Cubic Li4Al4Si3Ge from first principles

Li4Al4Si3Ge was modelled from LiAlGe (F-43m) by replacing 75% of the Ge by Si in an ordered pattern.

Structure relaxed by PBEsol in the program VASP. Also run on that structure: the hybrid PBE0 (VASP). Relaxed separately: the machine-learned potential PET-OMAD-S.

Computing times, on virtual CPUs of a shared Intel Xeon server
Method | k-points | One run
PBEsol (VASP) | 4×4×4 | 37 s on 1 CPU
PBE0 (VASP) | 3×3×3 | 57 s on 1 CPU
PET-OMAD-S | n/a | under 1 s on 1 CPU
One run is the wall time to compute the 12-atom cell from scratch, at fixed geometry with those k-points, plus any analysis of its bands, orbitals and charges, which differs between methods.

The thermal expansion is from quasi-harmonic theory to first order, for the perfect crystal. Against 85 measured crystals, PBEsol's mean coefficient was typically 8% off in insulators and 12% in metals, mostly too low, and one time in ten a quarter off or more. The phonons were computed in supercells, with k-meshes of their own. The learned potential's expansion is only a rough guide: typically 10% off PBEsol's, and at times a third or more.

{"space_group": "P-43m (No. 215)", "abc_angstrom": [5.913, 5.913, 5.913], "angles": [90, 90, 90], "sites": [["Li", "4e", 0.2504, 0.2504, 0.7496], ["Al", "4e", 0.2483, 0.2483, 0.2483], ["Si", "3d", 0, 0, 0.5], ["Ge", "1b", 0.5, 0.5, 0.5]]}

At 0 K, PBEsol finds no imaginary vibration at the zone centre.

Property | Method and value
Band gap (eV) | PBEsol gives 0.00, PBE0 gives 0.92
Formation energy (eV/atom) | PBEsol gives −0.236, PET-OMAD-S gives −0.229
Volume per atom (Å³) | PBEsol gives 17.22, PET-OMAD-S gives 17.21
Mean linear thermal expansion coefficient at 300 K (10⁻⁶/K) | PBEsol gives 11.9, PET-OMAD-S gives 12.5

It has no band gap in PBEsol.